Computed properties of InAlSe2 (I-42d)

This crystal was derived from InAlTe2 (I-42d) by replacing Te by Se.

How was it computed?
We optimised the atoms and lattice with plane-wave HSE06 in VASP, keeping the symmetry. We then ran mBJ+SOC (VASP) on the result. For comparison we relaxed it with r2SCAN (VASP).

Computing times, on virtual CPUs of a shared Intel Xeon server
Method | k-points | One run
HSE06 (VASP) | 3×3×3 | not given
r2SCAN (VASP) | 4×4×4 | not given
mBJ+SOC (VASP) | 4×4×4 | not given
TASK (VASP) | 4×4×4 | not given
DSH (VASP) | 2×2×2 | not given
G0W0@LDA (ABINIT) | 2×2×2 | 66 min on 8 CPUs
evGW0@r2SCAN (VASP) | 3×3×3 | not given
One run is the wall time to compute the 8-atom cell from scratch, at fixed geometry with those k-points, plus any analysis of its bands, orbitals and charges, which differs between methods. One run of DSH (VASP) leaves out the run for its permittivity. Semilocal runs correct the energies, forces and stresses of HSE06 (VASP) for a coarse k-mesh, and a single run's time leaves them out.

A machine-learned potential finds that this structure, once disturbed, distorts and gains at least 6 meV per atom. The HSE06 k-mesh is coarse, which can put its gap about 0.05 eV off.

What does the calculation predict?
Band gap (eV): HSE06 gives 2.03, r2SCAN gives 1.70, mBJ+SOC gives 1.84
Formation energy (eV/atom): HSE06 gives −0.712, r2SCAN gives −0.728
Volume per atom (Å³): HSE06 gives 28.15, r2SCAN gives 27.92
Harmonic-mean electron mass (m_e): HSE06 gives 0.351, r2SCAN gives 0.360, mBJ+SOC gives 0.409

In HSE06 the gap is indirect. The self-consistent evGW0@r2SCAN in the program VASP gives a band gap of 2.37 eV. LDA in the program GPAW disagrees on the band gap, giving 0.93 eV. PBEsol in the program VASP disagrees on the band gap, giving 1.07 eV.

What is known of its stability?
At 0 K, PBEsol in the program VASP finds almost no stiffness against one strain.

Where are the atoms?
The crystal is tetragonal (I-42d). Its primitive cell in extended XYZ format, in Å:
8
Lattice="-3.6134 3.6134 4.3122 3.6134 -3.6134 4.3122 3.6134 3.6134 -4.3122" pbc="T T T"
Al 0 0 4.312
Al 3.613 0 2.156
In 0 0 0
In 0 3.613 2.156
Se 2.468 1.807 1.078
Se 1.807 4.759 -1.078
Se 1.145 1.807 5.39
Se 1.807 -1.145 3.234